Relaxed structures: Cu2HgPbS3Se

In Cu2HgPbS3Se, a fraction x of the Pb atoms was replaced by Ge. Every composition used one cell of 16 atoms with 2 of these sites, and the atoms and the lattice relaxed.

Cu4Hg2PbGeS6Se2 (Cm), relaxed in PBEsol (VASP):
{"group": "Cm", "cell": {"a": 10.932, "b": 7.909, "c": 7.908, "beta": 90.32}, "sites": [["Cu", "4b", 0.0016, 0.2369, 0.0051], ["Cu", "4b", 0.4989, 0.2337, 0.4911], ["Ge", "2a", 0.2436, 0, 0.2552], ["Hg", "2a", 0.2373, 0, 0.7477], ["Hg", "2a", 0.2406, 0.5, 0.251], ["Pb", "2a", 0.2422, 0.5, 0.7588], ["S", "2a", 0.3767, 0, 0.4804], ["S", "2a", 0.3906, 0.5, 0.0089], ["S", "4b", 0.091, 0.2528, 0.7489], ["S", "4b", 0.1123, 0.2289, 0.2509], ["Se", "2a", 0.3836, 0, 0.0194], ["Se", "2a", 0.3964, 0.5, 0.5014]]}

Cu2HgGeS3Se (Cm), relaxed in r2SCAN (VASP):
{"group": "Cm", "cell": {"a": 7.899, "b": 7.884, "c": 6.595, "beta": 126.25}, "sites": [["Cu", "4b", 0.4972, 0.2652, 0.9992], ["Ge", "2a", 0.0158, 0, 0.5187], ["Hg", "2a", 0.0066, 0.5, 0.5149], ["S", "2a", 0.1033, 0, 0.2487], ["S", "4b", 0.1427, 0.2246, 0.7836], ["Se", "2a", 0.1426, 0.5, 0.2334]]}

Cu2HgGeS3Se (Cm), relaxed in PBEsol (VASP):
{"group": "Cm", "cell": {"a": 7.835, "b": 7.818, "c": 6.561, "beta": 126.12}, "sites": [["Cu", "4b", 0.4969, 0.265, 0.999], ["Ge", "2a", 0.0159, 0, 0.518], ["Hg", "2a", 0.0075, 0.5, 0.5167], ["S", "2a", 0.1045, 0, 0.2458], ["S", "4b", 0.1438, 0.2267, 0.7865], ["Se", "2a", 0.1388, 0.5, 0.2299]]}
